Relaxed structures: InGaAlAs3

Films of InGaAlAs3 with (11-20) faces were cut to different thicknesses. Each has the bulk's composition, and bare surfaces. Indices refer to the conventional cell of the ordered crystal (P3m1). The in-plane lattice was held at the bulk's, and all atoms relaxed.

The (11-20) surface of InGaAlAs3 (P3m1), 10.3 Å film, relaxed in PBEsol (GPAW):
30
Lattice="10.0855 0 0 0 7.1241 0 0 0 21.2181" pbc="T T F"
As 4.324 5.82 6.052
As 0.638 1.165 6.354
As 7.531 3.524 6.366
In 3.194 0.899 6.826
Ga 6.575 5.693 6.996
Al 9.835 3.31 7.105
In 3.474 4.871 8.386
Al 0.014 0.136 8.509
As 4.403 2.452 8.495
Ga 6.869 2.484 8.524
As 7.626 0.104 8.593
As 0.835 4.903 8.589
As 0.748 1.28 10.609
In 3.399 1.293 10.609
As 7.64 3.644 10.609
Al 0.046 3.679 10.609
As 4.35 5.983 10.609
Ga 6.815 6.012 10.609
As 7.626 0.104 12.625
As 0.835 4.903 12.629
Al 0.014 0.136 12.709
As 4.403 2.452 12.723
Ga 6.869 2.484 12.694
In 3.474 4.871 12.832
Al 9.835 3.31 14.113
Ga 6.575 5.693 14.222
In 3.194 0.899 14.392
As 0.638 1.165 14.864
As 7.531 3.524 14.853
As 4.324 5.82 15.166
